Relaxed structures: LaBSiO5

One point defect at a time was put into LaBSiO5: O vacancy (site 1 of 5); O interstitial; Cu interstitial. The perfect cell has 24 atoms. Its lattice was held, and the atoms relaxed.

LaBSiO5 (P31), relaxed in HSE06 (our DFT code):
{"group": "P3_1", "cell": {"a": 6.834, "c": 6.784}, "sites": [["B", "3a", 0.1087, 0.001, 0.9963], ["La", "3a", 0.0001, 0.6013, 0.3311], ["O", "3a", 0.0046, 0.0409, 0.8272], ["O", "3a", 0.1377, 0.5343, 0.6668], ["O", "3a", 0.1516, 0.8093, 0.9702], ["O", "3a", 0.3434, 0.1907, 0.0266], ["O", "3a", 0.5323, 0.1365, 0.6618], ["Si", "3a", 0.0002, 0.5839, 0.8313]]}

LaBSiO5 (P31), relaxed in PBEsol (our DFT code):
{"group": "P3_1", "cell": {"a": 6.814, "c": 6.774}, "sites": [["B", "3a", 0.1092, 0.0005, 0.6634], ["La", "3a", 0.0001, 0.6017, 0.9975], ["O", "3a", 0.0022, 0.0413, 0.4956], ["O", "3a", 0.1375, 0.5315, 0.3304], ["O", "3a", 0.154, 0.8088, 0.6366], ["O", "3a", 0.3457, 0.1912, 0.6923], ["O", "3a", 0.5305, 0.1368, 0.3311], ["Si", "3a", 0.0001, 0.5816, 0.4976]]}

LaBSiO5 (P31), relaxed in optPBE-vdW (VASP):
{"group": "P3_1", "cell": {"a": 6.885, "c": 6.858}, "sites": [["B", "3a", 0.1089, 0.0013, 0.6627], ["La", "3a", 0.0002, 0.6014, 0.9978], ["O", "3a", 0.0057, 0.0428, 0.4931], ["O", "3a", 0.1378, 0.5328, 0.3327], ["O", "3a", 0.1527, 0.8089, 0.6366], ["O", "3a", 0.3451, 0.1909, 0.6941], ["O", "3a", 0.53, 0.1361, 0.3294], ["Si", "3a", 0.0003, 0.5823, 0.4981]]}

LaBSiO5 (P31), relaxed in r2SCAN+D3(BJ) (our DFT code):
{"group": "P3_1", "cell": {"a": 6.819, "c": 6.779}, "sites": [["B", "3a", 0.1088, 0.0007, 0.6633], ["La", "3a", 0.0001, 0.6021, 0.9975], ["O", "3a", 0.0028, 0.0413, 0.4952], ["O", "3a", 0.1374, 0.5332, 0.3326], ["O", "3a", 0.1528, 0.8092, 0.6355], ["O", "3a", 0.3443, 0.1908, 0.6938], ["O", "3a", 0.5316, 0.1364, 0.329], ["Si", "3a", 0.0002, 0.5831, 0.4977]]}

A neutral O vacancy (site 1 of 5) in LaBSiO5 (P31), 24-atom cell, relaxed in HSE06 (our DFT code):
23
Lattice="0 0 -6.784 3.417 -5.9183 0 -3.417 -5.9183 0" pbc="T T T"
O 0.151 -5.028 -6.66
O -1.592 -6.833 -6.574
O 3.143 -6.019 -5.588
Si -0.629 -5.931 -5.58
La 2.009 -8.325 -4.613
O 0.25 -6.757 -4.534
O -1.673 -5.165 -4.535
O 0.862 -3.091 -4.515
O -0.181 -9.816 -4.378
B 0.253 -11.271 -4.35
Si 1.973 -3.417 -3.41
B 2.801 -5.855 -2.471
O 1.758 -4.75 -2.442
O -1.17 -8.21 -2.306
O 1.894 -7.052 -2.285
O -1.106 -3.595 -2.287
La -0.628 -5.901 -2.208
O -3.192 -5.731 -1.232
Si -1.382 -2.42 -1.241
O 0.863 -8.562 -0.161
O -0.12 -2.037 -0.247
La 2.041 -3.535 -0.018
B 0.381 -0.659 -0.018

A neutral O vacancy (site 1 of 5) in LaBSiO5 (P31), 24-atom cell, relaxed in PBEsol (our DFT code):
23
Lattice="0 0 -6.774 3.4069 -5.901 0 -3.4069 -5.901 0" pbc="T T T"
O 0.162 -5.006 -6.664
O -1.575 -6.826 -6.569
O 3.127 -6.005 -5.578
Si -0.614 -5.913 -5.569
La 2.001 -8.306 -4.609
O 0.267 -6.736 -4.508
O -1.663 -5.145 -4.519
O 0.851 -3.064 -4.527
O -0.178 -9.775 -4.379
B 0.25 -11.239 -4.338
Si 1.959 -3.393 -3.405
B 2.795 -5.836 -2.473
O 1.741 -4.733 -2.432
O -1.177 -8.17 -2.284
O 1.881 -7.033 -2.292
O -1.114 -3.599 -2.303
La -0.62 -5.885 -2.202
O -3.176 -5.71 -1.233
Si -1.385 -2.424 -1.241
O -0.114 -2.049 -0.242
O 0.848 -8.544 -0.147
La 2.036 -3.525 -0.018
B 0.383 -0.662 -0.018

A neutral O vacancy (site 1 of 5) in LaBSiO5 (P31), 24-atom cell, relaxed in r2SCAN (our DFT code):
23
Lattice="0 0 -6.7971 3.4193 -5.9225 0 -3.4193 -5.9225 0" pbc="T T T"
O 0.152 -5.029 -6.67
O -1.591 -6.839 -6.584
O 3.141 -6.016 -5.603
Si -0.627 -5.937 -5.59
La 2.011 -8.335 -4.624
O 0.253 -6.764 -4.544
O -1.67 -5.165 -4.55
O 0.863 -3.086 -4.526
B 0.255 -11.28 -4.357
O -0.179 -9.817 -4.379
Si 1.972 -3.415 -3.417
B 2.803 -5.861 -2.477
O 1.753 -4.753 -2.455
O -1.177 -8.213 -2.308
O 1.889 -7.058 -2.284
O -1.106 -3.601 -2.29
La -0.625 -5.909 -2.21
O -3.198 -5.728 -1.231
Si -1.383 -2.425 -1.244
O -0.119 -2.041 -0.25
O 0.861 -8.569 -0.164
La 2.05 -3.55 -0.018
B 0.382 -0.66 -0.018

A neutral O vacancy (site 1 of 5) in LaBSiO5 (P31), 24-atom cell, relaxed in optPBE-vdW (VASP):
23
Lattice="0 0 -6.8579 3.4426 -5.9627 0 -3.4426 -5.9627 0" pbc="T T T"
O 0.162 -5.064 -6.733
O -1.598 -6.892 -6.642
O 3.155 -6.064 -5.649
Si -0.626 -5.978 -5.637
La 2.019 -8.397 -4.669
O 0.265 -6.81 -4.577
O -1.682 -5.203 -4.579
O 0.86 -3.097 -4.57
B 0.251 -11.36 -4.388
O -0.182 -9.878 -4.424
Si 1.98 -3.428 -3.448
B 2.828 -5.897 -2.507
O 1.762 -4.781 -2.471
O -1.19 -8.256 -2.325
O 1.905 -7.107 -2.316
O -1.119 -3.634 -2.318
La -0.622 -5.946 -2.227
Si -1.395 -2.447 -1.258
O -3.21 -5.763 -1.246
O -0.117 -2.062 -0.253
O 0.863 -8.634 -0.163
La 2.063 -3.572 -0.019
B 0.385 -0.666 -0.019

A neutral O vacancy (site 1 of 5) in LaBSiO5 (P31), 24-atom cell, relaxed in r2SCAN+D3(BJ) (our DFT code):
23
Lattice="0 0 -6.7793 3.4096 -5.9057 0 -3.4096 -5.9057 0" pbc="T T T"
O 0.151 -5.012 -6.652
O -1.584 -6.824 -6.565
O 3.128 -6 -5.587
Si -0.624 -5.921 -5.573
La 2.004 -8.317 -4.616
O 0.257 -6.744 -4.526
O -1.666 -5.151 -4.533
O 0.86 -3.072 -4.519
O -0.178 -9.785 -4.368
B 0.252 -11.249 -4.34
Si 1.964 -3.401 -3.408
B 2.797 -5.842 -2.476
O 1.745 -4.738 -2.449
O -1.178 -8.186 -2.297
O 1.886 -7.038 -2.283
O -1.106 -3.594 -2.29
La -0.618 -5.894 -2.2
O -3.187 -5.708 -1.229
Si -1.379 -2.42 -1.243
O -0.117 -2.039 -0.251
O 0.856 -8.542 -0.164
La 2.047 -3.545 -0.018
B 0.381 -0.66 -0.018

A neutral O interstitial in LaBSiO5 (P31), 24-atom cell, relaxed in HSE06 (our DFT code):
25
Lattice="0 0 -6.784 3.417 -5.9183 0 -3.417 -5.9183 0" pbc="T T T"
O 0.79 -8.702 -6.754
O 0.118 -5.123 -6.752
La 1.906 -3.521 -6.752
O -0.33 -1.929 -6.775
O -1.667 -6.873 -6.536
O 3.17 -5.574 -5.964
Si -0.664 -5.933 -5.618
B 0.238 -11.15 -4.651
O -1.691 -5.063 -4.656
La 1.928 -8.34 -4.518
O 0.183 -6.718 -4.513
O 0.771 -3.296 -4.492
O -0.229 -9.781 -4.342
O 3.213 -6.236 -3.7
Si 1.901 -3.501 -3.371
B 2.637 -6.022 -2.388
O 1.773 -4.818 -2.37
O -1.246 -8.258 -2.301
O -1.892 -3.704 -2.305
La -0.715 -5.974 -2.249
O 1.639 -7.098 -2.079
O -0.461 -3.379 -2.05
O -3.126 -6.006 -1.423
Si 1.909 -8.364 -1.06
B 0.333 -0.616 -0.084

A neutral O interstitial in LaBSiO5 (P31), 24-atom cell, relaxed in PBEsol (our DFT code):
25
Lattice="0 0 -6.774 3.4069 -5.901 0 -3.4069 -5.901 0" pbc="T T T"
O 0.108 -5.077 -6.768
O -0.314 -1.95 -6.759
O 0.775 -8.672 -6.712
La 1.901 -3.503 -6.748
O -1.646 -6.861 -6.526
O 3.16 -5.556 -5.962
Si -0.643 -5.904 -5.609
B 0.234 -11.118 -4.643
O -1.678 -5.042 -4.63
La 1.925 -8.326 -4.489
O 0.22 -6.679 -4.495
O 0.762 -3.291 -4.522
O -0.226 -9.742 -4.335
O 3.194 -6.232 -3.701
Si 1.878 -3.486 -3.371
B 2.622 -6.013 -2.383
O 1.755 -4.805 -2.357
O -1.267 -8.219 -2.29
O -1.902 -3.722 -2.265
La -0.702 -5.945 -2.244
O 1.611 -7.083 -2.07
O -0.437 -3.343 -2.119
O -3.111 -5.997 -1.427
Si 1.897 -8.359 -1.049
B 0.341 -0.623 -0.085

A neutral O interstitial in LaBSiO5 (P31), 24-atom cell, relaxed in r2SCAN (our DFT code):
25
Lattice="0 0 -6.7971 3.4193 -5.9225 0 -3.4193 -5.9225 0" pbc="T T T"
O 0.792 -8.714 -6.768
O 0.113 -5.125 -6.786
La 1.917 -3.538 -6.778
O -1.668 -6.884 -6.537
O 3.145 -5.628 -5.927
Si -0.657 -5.933 -5.639
O -1.681 -5.05 -4.682
B 0.249 -11.161 -4.64
La 1.945 -8.333 -4.529
O 0.2 -6.708 -4.531
O 0.777 -3.296 -4.521
O -0.225 -9.788 -4.348
O -0.148 -0.315 -3.659
Si 1.9 -3.502 -3.391
B 2.641 -6.016 -2.37
O 1.76 -4.82 -2.393
O -1.264 -8.26 -2.315
La -0.733 -5.971 -2.266
O -1.932 -3.701 -2.317
O 1.64 -7.097 -2.073
O -0.464 -3.378 -2.094
O -3.15 -5.968 -1.379
Si 1.907 -8.382 -1.074
B 0.328 -0.63 -0.063
O -0.315 -1.96 -0.015

A neutral O interstitial in LaBSiO5 (P31), 24-atom cell, relaxed in optPBE-vdW (VASP):
25
Lattice="0 0 -6.8579 3.4426 -5.9627 0 -3.4426 -5.9627 0" pbc="T T T"
O -0.325 -1.969 -6.856
O 0.787 -8.78 -6.823
O 0.12 -5.16 -6.848
La 1.923 -3.555 -6.834
O -1.675 -6.939 -6.594
O 3.174 -5.641 -6.003
Si -0.654 -5.975 -5.685
B 0.244 -11.237 -4.691
O -1.691 -5.088 -4.714
La 1.952 -8.398 -4.567
O 0.213 -6.755 -4.563
O 0.775 -3.32 -4.562
O -0.226 -9.848 -4.389
O -0.173 -0.326 -3.714
Si 1.908 -3.519 -3.417
B 2.661 -6.063 -2.399
O 1.779 -4.849 -2.401
O -1.275 -8.305 -2.33
La -0.724 -6.008 -2.282
O -1.952 -3.739 -2.339
O 1.64 -7.145 -2.091
O -0.449 -3.392 -2.105
O -3.155 -6.031 -1.412
Si 1.914 -8.439 -1.076
B 0.333 -0.63 -0.071

A neutral O interstitial in LaBSiO5 (P31), 24-atom cell, relaxed in r2SCAN+D3(BJ) (our DFT code):
25
Lattice="0 0 -6.7793 3.4096 -5.9057 0 -3.4096 -5.9057 0" pbc="T T T"
La 1.914 -3.531 -6.766
O 0.788 -8.688 -6.745
O -1.661 -6.87 -6.515
O 3.127 -5.625 -5.9
Si -0.651 -5.913 -5.626
O -1.672 -5.03 -4.672
B 0.25 -11.13 -4.624
La 1.943 -8.306 -4.517
O 0.209 -6.68 -4.518
O 0.774 -3.288 -4.521
O -0.223 -9.757 -4.338
O -0.134 -0.317 -3.638
Si 1.891 -3.49 -3.386
B 2.633 -5.998 -2.358
O 1.751 -4.805 -2.389
O -1.267 -8.233 -2.31
La -0.733 -5.951 -2.264
O -1.934 -3.695 -2.305
O 1.631 -7.077 -2.065
O -0.464 -3.365 -2.109
O -3.145 -5.942 -1.364
Si 1.9 -8.363 -1.072
B 0.326 -0.634 -0.057
O 0.11 -5.107 0
O -0.308 -1.966 -0.019

A neutral Cu interstitial in LaBSiO5 (P31), 24-atom cell, spin-polarized, relaxed in HSE06 (our DFT code):
25
Lattice="0 0 -6.784 3.417 -5.9183 0 -3.417 -5.9183 0" pbc="T T T"
La 1.735 -3.431 -6.777
O -0.377 -1.734 -6.696
O -1.658 -6.783 -6.571
O 0.341 -5.309 -6.625
O -0.165 -11.287 -6.11
Si -0.65 -5.945 -5.56
B 0.241 -11.064 -4.754
O -1.679 -4.972 -4.704
La 1.861 -8.353 -4.528
O -0.289 -9.734 -4.398
O 0.069 -6.788 -4.415
O 0.69 -3.262 -4.438
O 3.214 -6.216 -3.873
Si 1.856 -3.484 -3.371
B 2.693 -6.07 -2.544
O 1.8 -4.886 -2.453
O -1.161 -8.292 -2.286
O 1.802 -7.187 -2.21
La -0.525 -5.952 -2.151
Cu 0.646 -9.945 -1.887
O -0.204 -3.501 -1.672
O -3.061 -6.009 -1.547
Si -1.299 -2.467 -1.094
O 0.836 -8.724 -0.137
B -3.065 -6.42 -0.119

A neutral Cu interstitial in LaBSiO5 (P31), 24-atom cell, spin-polarized, relaxed in PBEsol (our DFT code):
25
Lattice="0 0 -6.774 3.4069 -5.901 0 -3.4069 -5.901 0" pbc="T T T"
O 0.837 -8.511 -6.678
O 0.325 -5.172 -6.661
O -1.581 -6.765 -6.571
O -0.157 -11.343 -6.061
Si -0.58 -5.897 -5.554
B 0.263 -11.071 -4.712
O -1.65 -4.994 -4.638
La 1.939 -8.338 -4.466
O 0.732 -3.281 -4.523
O -0.241 -9.711 -4.366
O 0.172 -6.735 -4.41
O 3.19 -6.213 -3.819
Si 1.851 -3.465 -3.383
B 2.655 -6.023 -2.496
O 1.737 -4.845 -2.434
O -1.408 -8.187 -2.3
La -0.507 -6.007 -2.157
O 1.747 -7.114 -2.139
Cu 0.724 -9.96 -1.976
O -0.617 -3.586 -1.943
O -3.048 -5.951 -1.529
Si -1.405 -2.445 -1.043
B -2.995 -6.449 -0.125
La 1.885 -3.429 -0.011
O -0.225 -1.86 -0.015

A neutral Cu interstitial in LaBSiO5 (P31), 24-atom cell, spin-polarized, relaxed in r2SCAN (our DFT code):
25
Lattice="0 0 -6.7971 3.4193 -5.9225 0 -3.4193 -5.9225 0" pbc="T T T"
O 0.308 -5.276 -6.669
O -0.388 -1.754 -6.704
O -1.664 -6.8 -6.577
O -0.174 -11.313 -6.101
Si -0.645 -5.949 -5.588
B 0.242 -11.083 -4.748
O -1.67 -4.997 -4.699
La 1.882 -8.377 -4.509
O 0.106 -6.79 -4.459
O 0.713 -3.267 -4.464
O -0.271 -9.745 -4.393
O 3.219 -6.23 -3.859
Si 1.869 -3.477 -3.379
B 2.678 -6.072 -2.535
O 1.801 -4.873 -2.454
O -1.144 -8.28 -2.306
O 1.768 -7.176 -2.195
La -0.546 -5.933 -2.197
Cu 0.662 -9.977 -1.838
O -0.199 -3.45 -1.752
O -3.082 -6.017 -1.532
Si -1.311 -2.468 -1.103
O 0.835 -8.755 -0.13
B -3.076 -6.439 -0.104
La 1.746 -3.429 -0.003

A neutral Cu interstitial in LaBSiO5 (P31), 24-atom cell, spin-polarized, relaxed in optPBE-vdW (VASP):
25
Lattice="0 0 -6.8579 3.4426 -5.9627 0 -3.4426 -5.9627 0" pbc="T T T"
O -0.368 -1.773 -6.769
O 0.347 -5.327 -6.713
O -1.659 -6.843 -6.639
O -0.167 -11.385 -6.162
Si -0.634 -5.989 -5.624
B 0.246 -11.158 -4.794
O -1.677 -5.021 -4.733
La 1.897 -8.42 -4.569
O 0.105 -6.837 -4.47
O 0.709 -3.285 -4.518
O -0.272 -9.806 -4.432
O 3.237 -6.277 -3.902
Si 1.868 -3.5 -3.415
B 2.698 -6.117 -2.561
O 1.799 -4.913 -2.479
O -1.2 -8.329 -2.32
O 1.781 -7.23 -2.216
La -0.53 -6.002 -2.189
Cu 0.682 -10.032 -1.938
O -0.252 -3.517 -1.756
O -3.092 -6.06 -1.556
Si -1.342 -2.486 -1.094
O 0.821 -8.756 -0.083
B -3.085 -6.479 -0.111
La 1.771 -3.455 -0.008

A neutral Cu interstitial in LaBSiO5 (P31), 24-atom cell, spin-polarized, relaxed in r2SCAN+D3(BJ) (our DFT code):
25
Lattice="0 0 -6.7793 3.4096 -5.9057 0 -3.4096 -5.9057 0" pbc="T T T"
O 0.297 -5.247 -6.664
O -0.387 -1.758 -6.681
O -1.657 -6.786 -6.555
O -0.177 -11.284 -6.085
Si -0.639 -5.929 -5.576
B 0.239 -11.054 -4.733
O -1.665 -4.987 -4.68
La 1.879 -8.358 -4.488
O 0.122 -6.762 -4.452
O 0.711 -3.261 -4.46
O -0.27 -9.717 -4.379
O 3.208 -6.218 -3.847
Si 1.86 -3.463 -3.368
B 2.667 -6.058 -2.524
O 1.8 -4.855 -2.439
O -1.134 -8.247 -2.303
O 1.75 -7.152 -2.182
La -0.547 -5.907 -2.199
Cu 0.654 -9.952 -1.83
O -0.191 -3.424 -1.774
O -3.071 -6.01 -1.527
Si -1.31 -2.465 -1.101
O 0.832 -8.74 -0.124
B -3.068 -6.428 -0.101
La 1.747 -3.415 -0.002
